Orthorhombic V7W5 from first principles

This crystal was modelled from Ta7W5 (Cmmm) by replacing Ta by V.

r2SCAN: meta-GGA DFT (VASP), gave the structure
PBEsol: plane-wave DFT (Quantum ESPRESSO), relaxed for itself
PET-OMat-S: machine-learned potential, relaxed for itself

Computing times, on virtual CPUs of a shared Intel Xeon server
Method | k-points | One run
r2SCAN (VASP) | 5×5×9 | not given
r2SCAN (GPAW) | 5×5×9 | 18 min on 8 CPUs
PBEsol (Quantum ESPRESSO) | 5×5×9 | not given
PET-OMat-S | n/a | under 1 s on 1 CPU
One run is the wall time to compute the 12-atom cell from scratch, at fixed geometry with those k-points, plus any analysis of its bands, orbitals and charges, which differs between methods.

The density of states is a broadened average over interpolated bands, and can be 20% or more from the value at the Fermi level itself.

The crystal is orthorhombic (Cmmm). Its primitive cell in extended XYZ format, in Å:
12
Lattice="3.0619 -9.187 0 3.0619 9.187 0 0 0 3.0726" pbc="T T T"
V 0 0 0
V 3.062 -6.177 0
V 3.062 6.177 0
V 4.624 -1.503 1.536
V 1.5 1.503 1.536
V 4.624 1.503 1.536
V 1.5 -1.503 1.536
W 3.062 0 0
W 1.531 4.593 1.536
W 1.531 -4.593 1.536
W 3.062 -3.02 0
W 3.062 3.02 0

Formation energy (eV/atom): r2SCAN gives −0.053, PBEsol gives −0.055, PET-OMat-S gives −0.047
Volume per atom (Å³): r2SCAN gives 14.41, PBEsol gives 14.08, PET-OMat-S gives 14.59
Bulk modulus (GPa): PET-OMat-S gives 219
Density of states within 0.4 eV of E_F (states/eV per atom): r2SCAN gives 1.02, PBEsol gives 1.01

It has no band gap in r2SCAN, and the states at the Fermi level are mainly V d.

At 0 K, PET-OMat-S finds no imaginary vibration in a supercell of 48 atoms.